Relaxed structures: SiO2

One point defect at a time was put into SiO2: O vacancy; Si vacancy; F interstitial. The perfect cell has 24 atoms. Its lattice was held, and the atoms relaxed.

A neutral O vacancy in SiO2 (P41212), 24-atom cell, relaxed in LDA (Quantum ESPRESSO):
23
Lattice="0 0 6.9611 0 -6.9611 0 6.8249 3.4806 -3.4806" pbc="T T T"
O 5.44 -3.68 -2.493
Si 6.739 -3.434 -1.559
O 4.059 -0.943 -0.871
O 6.409 -2.171 -0.614
Si 1.712 -5.464 -0.035
Si 5.138 -1.547 0.159
O 3.074 -4.83 0.562
O 4.51 -2.72 1.046
O 1.197 0.419 1.036
O 5.637 -0.396 1.162
Si 3.566 -3.82 1.736
O 2.212 -3.08 2.239
O 6.304 1.534 2.749
O 0.323 -1.275 2.772
Si 1.632 -2.051 3.329
Si 4.95 2.151 3.405
O 2.795 -1.023 3.744
O 4.317 0.958 4.277
O 1.27 -2.925 4.627
Si 3.316 -0.088 4.945
Si 0.014 -3.304 5.548
O 2.06 0.713 5.563
O 0.546 -4.378 6.634

A neutral Si vacancy in SiO2 (P41212), 24-atom cell, spin-polarized, relaxed in LDA (Quantum ESPRESSO):
{"group": "C2", "cell": {"a": 15.322, "b": 6.961, "c": 6.961, "beta": 117.02}, "sites": [["O", "4c", 0.003, 0.8051, 0.1599], ["O", "4c", 0.0469, 0.3456, 0.3807], ["O", "4c", 0.0693, 0.0681, 0.1249], ["O", "4c", 0.0857, 0.6114, 0.6758], ["O", "4c", 0.1547, 0.9632, 0.7913], ["O", "4c", 0.175, 0.3701, 0.2161], ["O", "4c", 0.1939, 0.7057, 0.0806], ["O", "4c", 0.2037, 0.1212, 0.5159], ["Si", "2b", 0, 0.4789, 0.5], ["Si", "4c", 0.1084, 0.7798, 0.8552], ["Si", "4c", 0.1207, 0.2324, 0.3143], ["Si", "4c", 0.2468, 0.0363, 0.7556]]}

A neutral F interstitial in SiO2 (P41212), 24-atom cell, spin-polarized, relaxed in LDA (Quantum ESPRESSO):
25
Lattice="0 0 6.9611 0 -6.9611 0 6.8249 3.4806 -3.4806" pbc="T T T"
O 5.471 -3.981 -2.058
O 4.712 -0.36 -1.269
Si 6.762 -3.498 -1.235
O 6.358 -2.23 -0.319
Si 1.462 -5.571 -0.014
Si 5.089 -1.272 0.004
F 4.73 -4.455 0.417
O 2.453 -4.403 0.438
O 3.805 -2.111 0.469
Si 3.592 -3.531 1.232
O 5.482 -0.227 1.159
O 1.095 0.431 1.212
Si 6.73 0.053 2.117
O 2.376 -3.117 2.375
O 4.635 -3.661 2.528
O 0.526 -1.266 3.065
O 6.338 1.297 3.077
Si 1.763 -2.175 3.54
Si 5.074 2.161 3.594
O 3.787 1.234 3.857
O 2.961 -1.235 4.023
O 1.241 -3.093 4.76
Si 3.393 0.047 4.873
O 2.155 0.51 5.795
O 0.147 -4.792 6.433
